Triclinic PbSiGe10 from first principles

PbSiGe10 was modelled from SnGe5 (P21; itself made from Ge by substitution) by replacing Sn by Pb, then replacing 50% of the Pb by Si in an ordered pattern.

How was it computed?
VASP relaxed the cell in PBEsol, with PBE PAW potentials (Si, Ge_d, Pb_d), a 500 eV cutoff, Gaussian smearing of 0.02 eV. A copy was also relaxed with the machine-learned potential PET-OMat-S and SCAN (VASP).

Computing times, on virtual CPUs of a shared server
Method | k-points | One run
PBEsol (VASP) | 4×4×4 | 2.1 min on 6 CPUs
SCAN (VASP) | 4×4×4 | 4 min on 2 CPUs
HSEsol (VASP) | 3×2×2 | 5.5 min on 16 CPUs
PET-OMat-S | n/a | under 1 s on 1 CPU
One run is the wall time to compute the 12-atom cell from scratch, at fixed geometry with those k-points, plus any analysis of its bands, orbitals and charges, which differs between methods.

Spin-orbit coupling is left out of the properties listed below, though the crystal holds Pb.

Where are the atoms?
The crystal is triclinic (P1). Its primitive cell in fractional coordinates:
a, b, c = 5.962, 6.005, 7.088 Å; α, β, γ = 90.27°, 89.77°, 89.94°
Ge 0.8458 0.084 0.6303
Ge 0.1592 0.5918 0.3758
Ge 0.3261 0.3716 0.894
Ge 0.6665 0.9219 0.1389
Ge 0.9079 0.3682 0.8816
Ge 0.8754 0.6652 0.6281
Ge 0.4383 0.1751 0.5998
Ge 0.0784 0.8771 0.1319
Ge 0.578 0.624 0.3736
Ge 0.1171 0.1773 0.374
Si 0.6189 0.3268 0.1303
Pb 0.3883 0.817 0.8416

What is known of its stability?
At 0 K, PET-OMat-S finds no imaginary vibration in a supercell of 48 atoms. In PBEsol it is unstable against its elements.

What does the calculation predict?
Method | Band gap (eV) | Formation energy (eV/atom) | Volume per atom (Å³) | Bulk modulus (GPa)
PBEsol | 0.00 | 0.163 | 21.15 | n/a
PET-OMat-S | n/a | 0.195 | 22.45 | 46
SCAN | 0.16 | 0.214 | 21.71 | n/a

It has no band gap in PBEsol. Local-orbital vdW-DF in the program SIESTA disagrees on the volume per atom, giving 24.84 Å³.